Computed properties of CaPbZrTiO6 (Amm2)

This crystal was modelled from CaPbTi2O6 (Pmm2; itself made from PbTiO3 by substitution) by replacing 50% of the Ti by Zr in an ordered pattern, then rearranging the Zr and Ti atoms into a pattern of space group Amm2.

We optimised the atoms and lattice with plane-wave PBEsol in VASP, keeping the symmetry. We then ran the hybrid HSE06 (VASP) and r2SCAN (GPAW) on the result.

Computing times, on virtual CPUs of a shared server
Method | k-points | One run
PBEsol (VASP) | 4×4×3 | not given
r2SCAN (GPAW) | 4×4×3 | 45 min on 8 CPUs
HSE06 (VASP) | 2×2×2 | not given
One run is the wall time to compute the 20-atom cell from scratch, at fixed geometry with those k-points, plus any analysis of its bands, orbitals and charges, which differs between methods.

Spin-orbit coupling is left out of the properties listed below, though the crystal holds Pb.

data_CaPbZrTiO6
_symmetry_space_group_name_H-M 'Amm2'
_symmetry_Int_Tables_number 38
_cell_length_a 7.935
_cell_length_b 7.973
_cell_length_c 8.169
_cell_angle_alpha 90
_cell_angle_beta 90
_cell_angle_gamma 90
loop_
_atom_site_label
_atom_site_fract_x
_atom_site_fract_y
_atom_site_fract_z
O1 0.2419 0.2592 0.0039
O2 0 0 0.06
O3 0 0 0.4546
O4 0.1928 0 0.7359
O5 0.2869 0 0.2477
O6 0.5 0 0.97
O7 0.5 0 0.5247
Ca1 0 0.2734 0.1821
Zr1 0.2415 0 0.9743
Ti1 0.2465 0 0.4648
Pb1 0.5 0.2538 0.1986

Ca has 6 O at 2.40 to 2.59 Å; Zr has 6 O at 1.99 to 2.26 Å; Ti has 6 O at 1.80 to 2.26 Å.

Band gap (eV): PBEsol gives 2.64, HSE06 gives 4.00, r2SCAN gives 3.06
Formation energy (eV/atom): PBEsol gives −2.879
Volume per atom (Å³): PBEsol gives 12.92

In PBEsol the valence edge is mainly O p; the conduction edge is mainly Ti d. The machine-learned potential MACE-MPA-0 has no result, as it relaxes the crystal to another structure.